Relaxed structures: SnSrHf2O6

In SnSrHf2O6, every Sr atom was replaced by Ca or Pb. Each began in the structure of SnSrHf2O6, and the atoms and the lattice relaxed within its symmetry.

SnCaHf2O6 (Amm2), held on the lattice of SnSrHf2O6, relaxed in PBE:
{"group": "Amm2", "cell": {"a": 8.28, "b": 5.863, "c": 5.986}, "sites": [["Ca", "2a", 0, 0, 0.0793], ["Hf", "4c", 0.2462, 0, 0.506], ["O", "2a", 0, 0, 0.4681], ["O", "2b", 0.5, 0, 0.4496], ["O", "8f", 0.2409, 0.2307, 0.2157], ["Sn", "2b", 0.5, 0, 0.0878]]}
